Computed properties of Zr4CdSiC2 (P-6m2)

This crystal was modelled from Zr4InSiC2 (P-6m2) by replacing In by Cd.

How was it computed?
We optimised the atoms and lattice with plane-wave PBEsol in our DFT code, keeping the symmetry. We then ran the hybrid HSE06 (our DFT code) on the result. For comparison we relaxed it with the machine-learned potential SevenNet-0 and r2SCAN (our DFT code).

Computing times, on virtual CPUs of a shared AMD EPYC server
Method | k-points | One run
PBEsol (our DFT code) | 12×12×3 | 36 s on 1 CPU
r2SCAN (our DFT code) | 12×12×3 | 63 s on 1 CPU
SCAN+rVV10 (VASP) | 12×12×3 | not given
HSE06 (our DFT code) | 10×10×3 | 45 s on 6 CPUs
SevenNet-0 | n/a | under 1 s on 1 CPU
One run is the wall time to compute the 8-atom cell from scratch, at fixed geometry with those k-points, plus any analysis of its bands, orbitals and charges, which differs between methods.

The formation energy's elemental references include diamond-cubic C. HSE06 tends to make a metal's bands too wide and its moments too large, so a GGA is often nearer to measurement. The density of states is a broadened average over interpolated bands, and can be 20% or more from the value at the Fermi level itself.

Where are the atoms?
The crystal is hexagonal (P-6m2). Its primitive cell in extended XYZ format, in Å:
8
Lattice="3.2942 0 0 -1.6471 2.8529 0 0 0 14.307" pbc="T T T"
C 1.647 0.951 3.76
C 1.647 0.951 10.547
Si 0 1.902 7.154
Zr 0 0 5.05
Zr 0 0 9.257
Zr 0 1.902 2.526
Zr 0 1.902 11.781
Cd 0 0 0

What does the calculation predict?
Property | Method and value
Formation energy (eV/atom) | PBEsol gives −0.727, SevenNet-0 gives −0.708, r2SCAN gives −0.766
Volume per atom (Å³) | PBEsol gives 16.81, SevenNet-0 gives 17.44, r2SCAN gives 17.30
Bulk modulus (GPa) | PBEsol gives 133, SevenNet-0 gives 130
Density of states at E_F (states/eV per atom) | PBEsol gives 0.53, HSE06 gives 0.30, r2SCAN gives 0.45
Shear modulus (GPa) | PBEsol gives 65, SevenNet-0 gives 46
Debye temperature from elasticity (K) | PBEsol gives 408, SevenNet-0 gives 348

It has no band gap in PBEsol, and the states at the Fermi level are mainly Zr d. It has none in HSE06 either.

What is known of its stability?
At 0 K, SevenNet-0 finds it unstable, with imaginary vibration in a supercell of 32 atoms (down to 92i cm⁻¹).